Relaxed structures: CdNi3O4

A uniaxial stress strained CdNi3O4 along [111]. Positive strain is tensile. The atoms and the rest of the lattice relaxed, so that the only stress is the imposed one.

CdNi3O4 (Pm-3m), -0.5% uniaxial strain along [111], spin-polarized, relaxed in PBEsol (Quantum ESPRESSO):
{"group": "R-3m", "cell": {"a": 6.088, "c": 7.404}, "sites": [["Cd", "3a", 0, 0, 0], ["Ni", "9e", 0, 0.5, 0], ["O", "3b", 0, 0, 0.5], ["O", "9d", 0, 0.5, 0.5]]}

CdNi3O4 (Pm-3m), +0.5% uniaxial strain along [111], spin-polarized, relaxed in PBEsol (Quantum ESPRESSO):
{"group": "R-3m", "cell": {"a": 6.062, "c": 7.479}, "sites": [["Cd", "3a", 0, 0, 0], ["Ni", "9e", 0, 0.5, 0], ["O", "3b", 0, 0, 0.5], ["O", "9d", 0, 0.5, 0.5]]}

CdNi3O4 (Pm-3m), +1% uniaxial strain along [111], spin-polarized, relaxed in PBEsol (Quantum ESPRESSO):
{"group": "R-3m", "cell": {"a": 6.049, "c": 7.516}, "sites": [["Cd", "3a", 0, 0, 0], ["Ni", "9e", 0, 0.5, 0], ["O", "3b", 0, 0, 0.5], ["O", "9d", 0, 0.5, 0.5]]}

CdNi3O4 (Pm-3m), +1% uniaxial strain along [111], other dimensions held, spin-polarized, relaxed in PBEsol (Quantum ESPRESSO):
{"group": "R-3m", "cell": {"a": 6.076, "c": 7.516}, "sites": [["Cd", "3a", 0, 0, 0], ["Ni", "9e", 0, 0.5, 0], ["O", "3b", 0, 0, 0.5], ["O", "9d", 0, 0.5, 0.5]]}
